Monoclinic Y2ScGaN4 from first principles

This crystal was derived from Y2ScAlN4 (P2/m; itself made from ScN by substitution) by replacing Al by Ga.

How was it computed?
VASP relaxed the cell in PBEsol, with PBE PAW potentials (N, Sc_sv, Ga_d, Y_sv), a 520 eV cutoff, Gaussian smearing of 0.02 eV. That geometry also served for G0W0@PBE (VASP). A copy was also relaxed with the machine-learned potential PET-MAD-S 1.6.

Computing times, on virtual CPUs of a shared server
Method | k-points | One run
PBEsol (VASP) | 5×7×5 | 2 min on 1 CPU
r2SCAN (VASP) | 5×7×5 | 2.7 min on 2 CPUs
r2SCAN0 (VASP) | 3×4×3 | 2.6 min on 12 CPUs
G0W0@PBE (VASP) | 2×3×2 | 9.9 min on 8 CPUs
PET-MAD-S 1.6 | n/a | under 1 s on 1 CPU
One run is the wall time to compute the 8-atom cell from scratch, at fixed geometry with those k-points, plus any analysis of its bands, orbitals and charges, which differs between methods.

The G0W0@PBE gap is rough, as its k-mesh is coarse.

Where are the atoms?
Monoclinic, P2/m (No. 10), with a = 5.681 Å, b = 3.255 Å, c = 5.767 Å, β = 111.7°
N 2m (0.725, 0, 0.235), 2n (0.257, 1/2, 0.265)
Ga 1e (1/2, 1/2, 0)
Sc 1g (1/2, 0, 1/2)
Y 1a (0, 0, 0), 1f (0, 1/2, 1/2)

What is known of its stability?
At 0 K, PBEsol finds it unstable, with imaginary vibration at the zone centre (down to 75i cm⁻¹).

What does the calculation predict?
Property | Method and value
Band gap (eV) | PBEsol gives 0.42, G0W0@PBE gives 1.06
Formation energy (eV/atom) | PBEsol gives −1.404, PET-MAD-S 1.6 gives −1.510
Volume per atom (Å³) | PBEsol gives 12.39, PET-MAD-S 1.6 gives 12.60
Bulk modulus (GPa) | PBEsol gives 178, PET-MAD-S 1.6 gives 171
Harmonic-mean electron mass (m_e) | PBEsol gives 0.201
Harmonic-mean hole mass (m_e) | PBEsol gives 0.33

In PBEsol the gap is direct; the valence edge is mainly N p; the conduction edge is mainly Y d and Sc d. The hybrid r2SCAN0 in the program VASP disagrees on the band gap, giving 2.58 eV.